Relaxed structures: WNi4

Films of WNi4 with (110) faces were cut to different thicknesses. Each has the bulk's composition, and bare surfaces. The in-plane lattice was held at the bulk's, and all atoms relaxed.

The (110) surface of WNi4 (I4/m), 4.0 Å film, relaxed in PBEsol (VASP):
5
Lattice="3.5099 0 0 -1.7549 4.0074 0 0 0 16.2116" pbc="T T F"
Ni 0 0.769 6.576
Ni 1.755 2.4 7.348
W 1.755 0 8.106
Ni 0 1.608 8.864
Ni 1.755 3.239 9.636

The (110) surface of WNi4 (I4/m), 8.0 Å film, relaxed in PBEsol (VASP):
10
Lattice="3.5099 0 0 -1.7549 4.0074 0 0 0 20.2189" pbc="T T F"
Ni 0 0.839 6.614
Ni 1.755 2.439 7.367
W 0 4 8.077
Ni 0 1.626 8.941
Ni 1.755 3.204 9.747
Ni 1.755 0.804 10.472
Ni 0 2.381 11.278
W 0 0.007 12.142
Ni 1.755 1.568 12.851
Ni 0 3.169 13.605

The (110) surface of WNi4 (I4/m), 12.0 Å film, relaxed in PBEsol (VASP):
15
Lattice="3.5099 0 0 -1.7549 4.0074 0 0 0 24.2263" pbc="T T F"
Ni 0 0.837 6.608
Ni 1.755 2.437 7.362
W 0 4.006 8.09
Ni 0 1.618 8.929
Ni 1.755 3.203 9.732
Ni 1.755 0.807 10.499
Ni 0 2.403 11.307
W 0 0 12.113
Ni 1.755 1.604 12.919
Ni 0 3.2 13.727
Ni 0 0.804 14.494
Ni 1.755 2.39 15.298
W 1.755 0.002 16.136
Ni 0 1.57 16.865
Ni 1.755 3.17 17.618
